Trigonal NaAcFeH6 from first principles

The starting structure is a calculated one from the Alexandria database (agm005098776).

How was it computed?
Structure relaxed by PBEsol in the program VASP. Relaxed separately: the hybrid HSE06 (VASP), the machine-learned potential PET-OMat-S and r2SCAN (VASP).

Computing times, on virtual CPUs of a shared Intel Xeon server
Method | k-points | One run
PBEsol (VASP) | 6×6×6 | 44 s on 1 CPU
r2SCAN (VASP) | 6×6×6 | 92 s on 1 CPU
mBEEF (VASP) | 6×6×6 | 2.1 min on 1 CPU
DD-r2SCANH (VASP) | 3×3×3 | 2.8 min on 1 CPU
HSE06 (VASP) | 4×4×4 | 3.3 min on 16 CPUs
PET-OMat-S | n/a | under 1 s on 1 CPU
One run is the wall time to compute the 9-atom cell from scratch, at fixed geometry with those k-points, plus any analysis of its bands, orbitals and charges, which differs between methods. One run of DD-r2SCANH (VASP) leaves out the run for its permittivity. Semilocal runs correct the energies, forces and stresses of HSE06 (VASP) for a coarse k-mesh, and a single run's time leaves them out.

The properties listed below are for a state with no moment on Fe. Spin-orbit coupling is left out of the properties listed below, though the crystal holds Ac. The HSE06 k-mesh is coarse, which can put its gap about 0.05 eV off.

Where are the atoms?
data_NaAcFeH6
_symmetry_space_group_name_H-M 'P3m1'
_symmetry_Int_Tables_number 156
_cell_length_a 4.884
_cell_length_b 4.884
_cell_length_c 4.411
_cell_angle_alpha 90
_cell_angle_beta 90
_cell_angle_gamma 120
loop_
_atom_site_label
_atom_site_fract_x
_atom_site_fract_y
_atom_site_fract_z
H1 0.5069 0.0139 0.9888
H2 0.3627 0.1813 0.4024
Na1 0 0 0.9976
Fe1 0.6667 0.3333 0.1915
Ac1 0.3333 0.6667 0.4902

Fe has 6 H at 1.59 to 1.62 Å.

What does the calculation predict?
Property | PBEsol | HSE06 | PET-OMat-S | r2SCAN
Band gap (eV) | 0.64 | 3.05 | n/a | 1.25
Formation energy (eV/atom) | −0.400 | −0.372 | −0.367 | −0.406
Volume per atom (Å³) | 10.12 | 10.37 | 10.54 | 10.40
Bulk modulus (GPa) | 59 | n/a | 48 | n/a
Harmonic-mean electron mass (m_e) | 0.884 | 0.983 | n/a | 0.988
Shear modulus (GPa) | 30 | n/a | 27 | n/a
Debye temperature from elasticity (K) | 353 | n/a | 333 | n/a

In PBEsol the gap is direct; the valence edge is mainly Fe d; the conduction edge is mainly Fe d.

What is known of its stability?
At 0 K, PBEsol finds no imaginary vibration at the zone centre.